Relaxed structures: Y4Sb3Bi

The Sb and Bi atoms of Y4Sb3Bi were arranged in different patterns on the sites that they share. All patterns used one cell of 16 atoms with 8 of these sites, and the atoms and the lattice relaxed.

Y4Sb3Bi (Fmmm), relaxed in r2SCAN (VASP):
{"group": "Fmmm", "cell": {"a": 8.824, "b": 8.827, "c": 12.474}, "sites": [["Bi", "4a", 0, 0, 0], ["Sb", "4b", 0, 0, 0.5], ["Sb", "8f", 0.25, 0.25, 0.25], ["Y", "8e", 0.25, 0.25, 0], ["Y", "8i", 0, 0, 0.2524]]}

Y4Sb3Bi (Fmmm), relaxed in PBEsol (VASP):
{"group": "Fmmm", "cell": {"a": 8.698, "b": 8.7, "c": 12.295}, "sites": [["Bi", "4a", 0, 0, 0], ["Sb", "4b", 0, 0, 0.5], ["Sb", "8f", 0.25, 0.25, 0.25], ["Y", "8e", 0.25, 0.25, 0], ["Y", "8i", 0, 0, 0.2525]]}

Y4Sb3Bi (Cmmm), relaxed in PBEsol (VASP):
{"group": "Cmmm", "cell": {"a": 8.699, "b": 12.296, "c": 4.349}, "sites": [["Bi", "2d", 0, 0, 0.5], ["Sb", "2c", 0, 0.5, 0.5], ["Sb", "4e", 0.25, 0.25, 0], ["Y", "4g", 0.2464, 0.5, 0], ["Y", "4j", 0, 0.2518, 0.5]]}

Y4Sb3Bi (P2/c), relaxed in PBEsol (VASP):
{"group": "P2/c", "cell": {"a": 7.531, "b": 8.701, "c": 7.53, "beta": 109.45}, "sites": [["Bi", "2f", 0.5, 0.3749, 0.25], ["Sb", "2e", 0, 0.1248, 0.25], ["Sb", "2e", 0, 0.3748, 0.75], ["Sb", "2f", 0.5, 0.1249, 0.75], ["Y", "4g", 0.2459, 0.3727, 0.5004], ["Y", "4g", 0.2487, 0.1227, 0.9978]]}

Y4Sb3Bi (Pmmm), relaxed in r2SCAN (VASP):
{"group": "Pmmm", "cell": {"a": 4.413, "b": 6.237, "c": 8.822}, "sites": [["Bi", "1f", 0.5, 0.5, 0], ["Sb", "1h", 0.5, 0.5, 0.5], ["Sb", "2q", 0, 0, 0.2504], ["Y", "1b", 0.5, 0, 0], ["Y", "1d", 0.5, 0, 0.5], ["Y", "2r", 0, 0.5, 0.254]]}

Y4Sb3Bi (Pmmm), relaxed in PBEsol (VASP):
{"group": "Pmmm", "cell": {"a": 4.347, "b": 6.148, "c": 8.703}, "sites": [["Bi", "1f", 0.5, 0.5, 0], ["Sb", "1h", 0.5, 0.5, 0.5], ["Sb", "2q", 0, 0, 0.2503], ["Y", "1b", 0.5, 0, 0], ["Y", "1d", 0.5, 0, 0.5], ["Y", "2r", 0, 0.5, 0.2545]]}
